Computed properties of KLaTe4 (P4/nbm)

KLaTe4 was derived from KGdTe4 (P4/nbm) by replacing Gd by La.

The geometry is from PBEsol (VASP, 500 eV cutoff) under symmetry constraints. Single-point runs followed with the hybrid HSE06 (our DFT code). Values from the machine-learned potential PET-OMat-S follow a separate relaxation.

Computing times, on virtual CPUs of a shared AMD EPYC server
Method | k-points | One run
PBEsol (VASP) | 4×4×3 | not given
r2SCAN (our DFT code) | 4×4×3 | 38 s on 1 CPU
MGGAC (VASP) | 4×4×3 | not given
HSE06 (our DFT code) | 3×3×2 | 59 s on 2 CPUs
PET-OMat-S | n/a | under 1 s on 1 CPU
One run is the wall time to compute the 12-atom cell from scratch, at fixed geometry with those k-points, plus any analysis of its bands, orbitals and charges, which differs between methods.

Spin-orbit coupling is left out of the properties listed below, though the crystal holds Te.

The crystal is tetragonal (P4/nbm). Its primitive cell in POSCAR format:
KLaTe4
1.0
6.8689 0 0
0 6.8689 0
0 0 8.8844
K Te La
2 8 2
Direct
0 0 0
0.5 0.5 0
0.8555 0.6445 0.7195
0.6445 0.8555 0.2805
0.3555 0.8555 0.7195
0.1445 0.6445 0.2805
0.1445 0.3555 0.7195
0.3555 0.1445 0.2805
0.6445 0.1445 0.7195
0.8555 0.3555 0.2805
0 0 0.5
0.5 0.5 0.5

K has 8 Te at 3.63 Å; La has 8 Te at 3.28 Å.

At 0 K, PBEsol in our DFT code finds a vibration that is very soft or unstable, though r2SCAN in our DFT code finds no imaginary vibration at the zone centre.

Method | Band gap (eV) | Formation energy (eV/atom) | Volume per atom (Å³) | Bulk modulus (GPa)
PBEsol | 0.28 | −0.985 | 34.93 | n/a
HSE06 | 0.88 | n/a | n/a | n/a
PET-OMat-S | n/a | −1.017 | 37.28 | 23